Trigonal Rh2CoAl from first principles

Rh2CoAl was built from Ir2CoAl (P-3m1; itself made from Co by substitution) by replacing Ir by Rh.

Quantum ESPRESSO relaxed the cell in PBE, with GBRV 1.5 ultrasoft PBE pseudopotentials, cutoffs of 45 Ry for the orbitals and 360 Ry for the density, and Gaussian smearing of 0.1 eV. A copy was also relaxed with the machine-learned potential SevenNet-0.

Computing times, on virtual CPUs of a shared server
Method | k-points | One run
PBE (Quantum ESPRESSO) | 15×15×2 | 4.1 min on 8 CPUs
SevenNet-0 | n/a | under 1 s on 1 CPU
One run is the wall time to compute the 8-atom cell from scratch, at fixed geometry with those k-points, plus any analysis of its bands, orbitals and charges, which differs between methods.

The density of states is a broadened average over interpolated bands, and can be 20% or more from the value at the Fermi level itself. Bulk Rh2CoAl was computed with one antiparallel order, which can lower its symmetry. At its relaxed geometry under PBE, the parallel order ends about 25 meV per magnetic atom higher, and no other order was tried.

Method | Formation energy (eV/atom) | Volume per atom (Å³) | Bulk modulus (GPa) | Density of states within 0.4 eV of E_F (states/eV per atom)
PBE | −0.303 | 13.45 | n/a | 0.91
SevenNet-0 | −0.272 | 13.13 | 103 | n/a

It has no band gap in PBE, and the states at the Fermi level are mainly Co d and Rh d.

At 0 K, SevenNet-0 finds it unstable, with imaginary vibration in a supercell of 32 atoms (down to 60i cm⁻¹).

The crystal is trigonal (P-3m1). Its 8-atom cell in POSCAR format:
Rh2CoAl
1.0
1.3765 -2.3841 0
1.3765 2.3841 0
0 0 16.3968
Al Co Rh
2 2 4
Direct
0 0 0
0 0 0.5
0 0 0.25
0 0 0.75
0.6667 0.3333 0.1231
0.3333 0.6667 0.3769
0.6667 0.3333 0.6231
0.3333 0.6667 0.8769